Relaxed structures: Hg2ZnSeTe2

Films of Hg2ZnSeTe2 with (100) faces were cut to different thicknesses. Each has the bulk's composition, and bare surfaces. Indices refer to the conventional cell of the ordered crystal (I-4m2). The in-plane lattice was held at the bulk's, and all atoms relaxed.

The (100) surface of Hg2ZnSeTe2 (I-4m2), 4.5 Å film, relaxed in PBE (VASP):
12
Lattice="4.4997 0 0 0 19.1538 0 0 0 15.2499" pbc="T T F"
Te 0 1.236 6.203
Te 0 7.926 6.239
Se 0 14.114 6.386
Zn 2.25 0.22 7.207
Hg 2.25 6.609 7.271
Hg 2.25 12.99 7.314
Hg 0 3.413 7.935
Zn 0 9.797 8.043
Hg 0 16.186 7.979
Se 2.25 4.537 8.864
Te 2.25 10.813 9.046
Te 2.25 17.503 9.011

The (100) surface of Hg2ZnSeTe2 (I-4m2), 6.7 Å film, relaxed in PBE (VASP):
18
Lattice="4.4997 0 0 0 19.1538 0 0 0 17.4997" pbc="T T F"
Te 0 1.488 6.23
Te 0 8.06 6.378
Se 0 14.374 6.381
Zn 2.25 0.294 6.952
Hg 2.25 13.079 6.957
Hg 2.25 6.56 7.052
Hg 0 2.839 8.75
Se 2.25 4.503 8.75
Zn 0 9.307 8.75
Te 2.25 10.878 8.75
Hg 0 15.684 8.75
Te 2.25 17.522 8.75
Hg 2.25 6.56 10.448
Zn 2.25 0.294 10.548
Hg 2.25 13.079 10.543
Te 0 8.06 11.122
Se 0 14.374 11.119
Te 0 1.488 11.27

The (100) surface of Hg2ZnSeTe2 (I-4m2), 9.0 Å film, relaxed in PBE (VASP):
24
Lattice="4.4997 0 0 0 19.1538 0 0 0 19.7496" pbc="T T F"
Te 0 1.459 6.272
Te 0 7.912 6.289
Se 0 14.403 6.271
Hg 2.25 13.148 6.975
Zn 2.25 0.346 7.13
Hg 2.25 6.546 7.236
Zn 0 9.448 8.428
Hg 0 15.895 8.466
Hg 0 3.057 8.602
Te 2.25 10.938 8.692
Te 2.25 17.602 8.944
Se 2.25 4.591 8.997
Te 0 8.025 10.805
Se 0 14.168 10.753
Te 0 1.361 11.057
Hg 2.25 12.634 11.147
Hg 2.25 6.318 11.283
Zn 2.25 19.024 11.321
Hg 0 16.123 12.513
Zn 0 9.923 12.619
Hg 0 3.571 12.775
Se 2.25 4.826 13.479
Te 2.25 11.036 13.478
Te 2.25 17.489 13.461
